Relaxed structures: TiSnTaS6

In TiSnTaS6, every Sn atom was replaced by V or Zr. Each began in the structure of TiSnTaS6, and the atoms and the lattice relaxed within its symmetry.

TiSnTaS6 (P3m1), relaxed in rVV10 (our DFT code):
{"group": "P3m1", "cell": {"a": 3.533, "c": 17.526}, "sites": [["S", "1b", "1/3", "2/3", 0.0877], ["S", "1b", "1/3", "2/3", 0.4218], ["S", "1b", "1/3", "2/3", 0.7432], ["S", "1c", "2/3", "1/3", 0.2525], ["S", "1c", "2/3", "1/3", 0.5848], ["S", "1c", "2/3", "1/3", 0.9099], ["Sn", "1a", 0, 0, 0.9986], ["Ta", "1a", 0, 0, 0.3373], ["Ti", "1a", 0, 0, 0.6642]]}

TiSnTaS6 (P3m1), relaxed in BEEF-vdW (VASP) (doubtful: it relaxed to a cell whose proportions differ from the given one's by over 8%):
{"group": "P3m1", "cell": {"a": 3.516, "c": 18.944}, "sites": [["S", "1b", "1/3", "2/3", 0.0804], ["S", "1b", "1/3", "2/3", 0.4153], ["S", "1b", "1/3", "2/3", 0.7367], ["S", "1c", "2/3", "1/3", 0.2595], ["S", "1c", "2/3", "1/3", 0.5907], ["S", "1c", "2/3", "1/3", 0.9174], ["Sn", "1a", 0, 0, 0.9987], ["Ta", "1a", 0, 0, 0.3375], ["Ti", "1a", 0, 0, 0.6638]]}

TiVTaS6 (P3m1), spin-polarized, relaxed in BEEF-vdW (VASP) (doubtful: it relaxed to a cell whose proportions differ from the given one's by over 8%):
{"group": "P3m1", "cell": {"a": 3.367, "c": 18.719}, "sites": [["S", "1b", "1/3", "2/3", 0.0734], ["S", "1b", "1/3", "2/3", 0.4146], ["S", "1b", "1/3", "2/3", 0.7458], ["S", "1c", "2/3", "1/3", 0.25], ["S", "1c", "2/3", "1/3", 0.5917], ["S", "1c", "2/3", "1/3", 0.9244], ["Ta", "1a", 0, 0, 0.3323], ["Ti", "1a", 0, 0, 0.669], ["V", "1a", 0, 0, 0.9987]]}

TiVTaS6 (P3m1), spin-polarized, relaxed in r2SCAN+D3(BJ) (our DFT code):
{"group": "P3m1", "cell": {"a": 3.346, "c": 17.251}, "sites": [["S", "1b", "1/3", "2/3", 0.0782], ["S", "1b", "1/3", "2/3", 0.4205], ["S", "1b", "1/3", "2/3", 0.7525], ["S", "1c", "2/3", "1/3", 0.2438], ["S", "1c", "2/3", "1/3", 0.587], ["S", "1c", "2/3", "1/3", 0.918], ["Ta", "1a", 0, 0, 0.3321], ["Ti", "1a", 0, 0, 0.67], ["V", "1a", 0, 0, 0.9979]]}

TiVTaS6 (P3m1), spin-polarized, relaxed in HSE06+D3(BJ) (our DFT code):
{"group": "P3m1", "cell": {"a": 3.301, "c": 16.651}, "sites": [["S", "1b", "1/3", "2/3", 0.081], ["S", "1b", "1/3", "2/3", 0.4244], ["S", "1b", "1/3", "2/3", 0.7548], ["S", "1c", "2/3", "1/3", 0.2404], ["S", "1c", "2/3", "1/3", 0.5836], ["S", "1c", "2/3", "1/3", 0.9157], ["Ta", "1a", 0, 0, 0.3324], ["Ti", "1a", 0, 0, 0.6694], ["V", "1a", 0, 0, 0.9983]]}

TiZrTaS6 (P3m1), relaxed in BEEF-vdW (VASP) (doubtful: it relaxed to a cell whose proportions differ from the given one's by over 8%):
{"group": "P3m1", "cell": {"a": 3.507, "c": 18.784}, "sites": [["S", "1b", "1/3", "2/3", 0.0805], ["S", "1b", "1/3", "2/3", 0.4148], ["S", "1b", "1/3", "2/3", 0.7389], ["S", "1c", "2/3", "1/3", 0.2572], ["S", "1c", "2/3", "1/3", 0.5914], ["S", "1c", "2/3", "1/3", 0.9172], ["Ta", "1a", 0, 0, 0.336], ["Ti", "1a", 0, 0, 0.6653], ["Zr", "1a", 0, 0, 0.9987]]}

TiZrTaS6 (P3m1), relaxed in r2SCAN+D3(BJ) (our DFT code):
{"group": "P3m1", "cell": {"a": 3.481, "c": 17.414}, "sites": [["S", "1b", "1/3", "2/3", 0.0861], ["S", "1b", "1/3", "2/3", 0.4206], ["S", "1b", "1/3", "2/3", 0.7441], ["S", "1c", "2/3", "1/3", 0.2522], ["S", "1c", "2/3", "1/3", 0.5862], ["S", "1c", "2/3", "1/3", 0.9107], ["Ta", "1a", 0, 0, 0.3364], ["Ti", "1a", 0, 0, 0.6654], ["Zr", "1a", 0, 0, 0.9982]]}

TiZrTaS6 (P3m1), relaxed in HSE06+D3(BJ) (our DFT code):
{"group": "P3m1", "cell": {"a": 3.425, "c": 16.812}, "sites": [["S", "1b", "1/3", "2/3", 0.0898], ["S", "1b", "1/3", "2/3", 0.4243], ["S", "1b", "1/3", "2/3", 0.7472], ["S", "1c", "2/3", "1/3", 0.2481], ["S", "1c", "2/3", "1/3", 0.5834], ["S", "1c", "2/3", "1/3", 0.9072], ["Ta", "1a", 0, 0, 0.3362], ["Ti", "1a", 0, 0, 0.6655], ["Zr", "1a", 0, 0, 0.9983]]}

TiVTaS6 (P3m1), held on the lattice of TiSnTaS6, spin-polarized, relaxed in rVV10 (our DFT code):
{"group": "P3m1", "cell": {"a": 3.533, "c": 17.525}, "sites": [["S", "1b", "1/3", "2/3", 0.0754], ["S", "1b", "1/3", "2/3", 0.4165], ["S", "1b", "1/3", "2/3", 0.7494], ["S", "1c", "2/3", "1/3", 0.2465], ["S", "1c", "2/3", "1/3", 0.5905], ["S", "1c", "2/3", "1/3", 0.9218], ["Ta", "1a", 0, 0, 0.3314], ["Ti", "1a", 0, 0, 0.6704], ["V", "1a", 0, 0, 0.9982]]}

TiVTaS6 (P3m1), held on the lattice of TiSnTaS6, spin-polarized, relaxed in BEEF-vdW (VASP) (doubtful: it relaxed to a cell whose proportions differ from the given one's by over 8%):
{"group": "P3m1", "cell": {"a": 3.516, "c": 18.951}, "sites": [["S", "1b", "1/3", "2/3", 0.0706], ["S", "1b", "1/3", "2/3", 0.4094], ["S", "1b", "1/3", "2/3", 0.7418], ["S", "1c", "2/3", "1/3", 0.2533], ["S", "1c", "2/3", "1/3", 0.5957], ["S", "1c", "2/3", "1/3", 0.9292], ["Ta", "1a", 0, 0, 0.3313], ["Ti", "1a", 0, 0, 0.6691], ["V", "1a", 0, 0, 0.9997]]}

TiVTaS6 (P3m1), held on the lattice of TiSnTaS6, spin-polarized, relaxed in r2SCAN+D3(BJ) (our DFT code):
{"group": "P3m1", "cell": {"a": 3.481, "c": 17.563}, "sites": [["S", "1b", "1/3", "2/3", 0.0748], ["S", "1b", "1/3", "2/3", 0.4149], ["S", "1b", "1/3", "2/3", 0.7487], ["S", "1c", "2/3", "1/3", 0.2474], ["S", "1c", "2/3", "1/3", 0.5916], ["S", "1c", "2/3", "1/3", 0.9226], ["Ta", "1a", 0, 0, 0.3311], ["Ti", "1a", 0, 0, 0.6706], ["V", "1a", 0, 0, 0.9984]]}

TiVTaS6 (P3m1), held on the lattice of TiSnTaS6, spin-polarized, relaxed in HSE06+D3(BJ) (our DFT code):
{"group": "P3m1", "cell": {"a": 3.431, "c": 16.957}, "sites": [["S", "1b", "1/3", "2/3", 0.0774], ["S", "1b", "1/3", "2/3", 0.4197], ["S", "1b", "1/3", "2/3", 0.7503], ["S", "1c", "2/3", "1/3", 0.2446], ["S", "1c", "2/3", "1/3", 0.5874], ["S", "1c", "2/3", "1/3", 0.9203], ["Ta", "1a", 0, 0, 0.3321], ["Ti", "1a", 0, 0, 0.6692], ["V", "1a", 0, 0, 0.9989]]}
